Relaxed structures: Hf2ZnN

Films of Hf2ZnN with (11-20) faces were cut to different thicknesses. Each has the bulk's composition, and bare surfaces. Indices refer to the conventional cell of the ordered crystal (R-3m). The in-plane lattice was held at the bulk's, and all atoms relaxed.

Hf2ZnN (R-3m), relaxed in r2SCAN:
{"group": "R-3m", "cell": {"a": 3.214, "c": 20.619}, "sites": [["Hf", "6c", 0, 0, 0.2275], ["N", "3b", 0, 0, 0.5], ["Zn", "3a", 0, 0, 0]]}

The (11-20) surface of Hf2ZnN (R-3m), 4.8 Å film, relaxed in r2SCAN:
12
Lattice="7.1184 -0.0013 0 -1.4507 5.3756 0 0 0 16.1964" pbc="T T F"
Zn -0.725 2.688 6.4
Hf 2.013 1.37 6.549
Hf 3.654 4.004 6.549
N 3.559 -0.001 6.637
Zn 0 0 8.098
Hf 4.603 1.256 8.098
N 2.834 2.687 8.098
Hf 1.065 4.119 8.098
N 3.559 -0.001 9.56
Hf 2.013 1.37 9.647
Hf 3.654 4.004 9.647
Zn -0.725 2.688 9.796

The (11-20) surface of Hf2ZnN (R-3m), 4.8 Å film, relaxed in PBEsol:
12
Lattice="7.0821 -0.0002 0 -1.4425 5.3451 0 0 0 16.1964" pbc="T T F"
Zn -0.721 2.673 6.426
N 3.541 0 6.628
Hf 1.998 1.365 6.567
Hf 3.642 3.98 6.567
Zn 0 0 8.098
Hf 4.563 1.249 8.098
N 2.82 2.672 8.098
Hf 1.077 4.096 8.098
N 3.541 0 9.569
Hf 1.998 1.365 9.629
Hf 3.642 3.98 9.629
Zn -0.721 2.673 9.771

The (11-20) surface of Hf2ZnN (R-3m), 6.4 Å film, relaxed in r2SCAN:
16
Lattice="7.1184 -0.0013 0 -1.4507 5.3756 0 0 0 17.7946" pbc="T T F"
Hf 2.03 1.378 6.505
Hf 3.638 3.996 6.505
Zn -0.725 2.688 6.568
N 3.559 -0.001 6.659
Zn 0 0 7.816
Hf 4.564 1.241 8.126
N 2.834 2.687 8.058
Hf 1.103 4.133 8.126
N 3.559 -0.001 9.736
Hf 1.829 1.445 9.668
Hf 3.839 3.929 9.668
Zn -0.725 2.688 9.979
N 2.834 2.687 11.136
Zn 0 0 11.227
Hf 4.363 1.308 11.289
Hf 1.304 4.066 11.289

The (11-20) surface of Hf2ZnN (R-3m), 6.4 Å film, relaxed in PBEsol:
16
Lattice="7.0821 -0.0002 0 -1.4425 5.3451 0 0 0 17.7946" pbc="T T F"
Hf 2.012 1.376 6.524
Hf 3.627 3.969 6.524
N 3.541 0 6.644
Zn -0.721 2.673 6.631
Zn 0 0 7.859
Hf 4.52 1.227 8.135
N 2.82 2.672 8.061
Hf 1.12 4.118 8.135
N 3.541 0 9.734
Hf 1.841 1.446 9.66
Hf 3.799 3.899 9.66
Zn -0.721 2.673 9.935
Zn 0 0 11.163
N 2.82 2.672 11.151
Hf 4.348 1.296 11.27
Hf 1.291 4.049 11.27

The (11-20) surface of Hf2ZnN (R-3m), 8.0 Å film, relaxed in r2SCAN:
20
Lattice="7.1184 -0.0013 0 -1.4507 5.3756 0 0 0 19.3928" pbc="T T F"
Hf 2.009 1.378 6.525
Hf 3.659 3.997 6.525
N 3.559 -0.001 6.626
Zn -0.725 2.688 6.571
Zn 0 0 7.899
Hf 4.555 1.233 8.094
N 2.834 2.687 8.057
Hf 1.113 4.141 8.094
N 3.559 -0.001 9.696
Hf 1.865 1.459 9.696
Zn -0.725 2.688 9.696
Hf 3.803 3.915 9.696
Hf 4.555 1.233 11.298
N 2.834 2.687 11.336
Hf 1.113 4.141 11.298
Zn 0 0 11.493
N 3.559 -0.001 12.767
Zn -0.725 2.688 12.822
Hf 2.009 1.378 12.868
Hf 3.659 3.997 12.868

The (11-20) surface of Hf2ZnN (R-3m), 8.0 Å film, relaxed in PBEsol:
20
Lattice="7.0821 -0.0002 0 -1.4425 5.3451 0 0 0 19.3928" pbc="T T F"
N 3.541 0 6.618
Hf 1.993 1.373 6.551
Zn -0.721 2.673 6.619
Hf 3.646 3.972 6.551
Zn 0 0 7.953
Hf 4.516 1.224 8.105
N 2.82 2.672 8.069
Hf 1.123 4.121 8.105
N 3.541 0 9.696
Hf 1.864 1.461 9.696
Zn -0.721 2.673 9.696
Hf 3.775 3.884 9.696
Hf 4.516 1.224 11.288
N 2.82 2.672 11.324
Hf 1.123 4.121 11.288
Zn 0 0 11.439
N 3.541 0 12.775
Hf 1.993 1.373 12.842
Zn -0.721 2.673 12.774
Hf 3.646 3.972 12.842

The (11-20) surface of Hf2ZnN (R-3m), 9.6 Å film, relaxed in r2SCAN:
24
Lattice="7.1184 -0.0013 0 -1.4507 5.3756 0 0 0 20.991" pbc="T T F"
Hf 2.016 1.373 6.517
Zn -0.725 2.688 6.514
Hf 3.652 4.001 6.517
N 3.559 -0.001 6.639
Zn 0 0 7.896
N 2.834 2.687 8.04
Hf 4.573 1.246 8.102
Hf 1.095 4.128 8.102
N 3.559 -0.001 9.7
Hf 1.881 1.471 9.669
Hf 3.786 3.903 9.669
Zn -0.725 2.688 9.845
Zn 0 0 11.146
Hf 4.512 1.215 11.322
N 2.834 2.687 11.291
Hf 1.156 4.159 11.322
Hf 1.82 1.44 12.889
Hf 3.848 3.934 12.889
N 3.559 -0.001 12.951
Zn -0.725 2.688 13.095
N 2.834 2.687 14.352
Zn 0 0 14.477
Hf 4.377 1.313 14.474
Hf 1.291 4.061 14.474

The (11-20) surface of Hf2ZnN (R-3m), 9.6 Å film, relaxed in PBEsol:
24
Lattice="7.0821 -0.0002 0 -1.4425 5.3451 0 0 0 20.991" pbc="T T F"
Hf 2.001 1.37 6.545
Hf 3.639 3.975 6.545
N 3.541 0 6.639
Zn -0.721 2.673 6.57
Zn 0 0 7.94
Hf 4.534 1.237 8.117
N 2.82 2.672 8.057
Hf 1.105 4.108 8.117
N 3.541 0 9.705
Hf 1.878 1.466 9.671
Hf 3.762 3.879 9.671
Zn -0.721 2.673 9.834
Zn 0 0 11.157
Hf 4.483 1.206 11.32
N 2.82 2.672 11.286
Hf 1.156 4.139 11.32
N 3.541 0 12.934
Hf 1.826 1.436 12.874
Hf 3.813 3.909 12.874
Zn -0.721 2.673 13.051
Zn 0 0 14.421
Hf 4.36 1.302 14.446
N 2.82 2.672 14.352
Hf 1.279 4.042 14.446
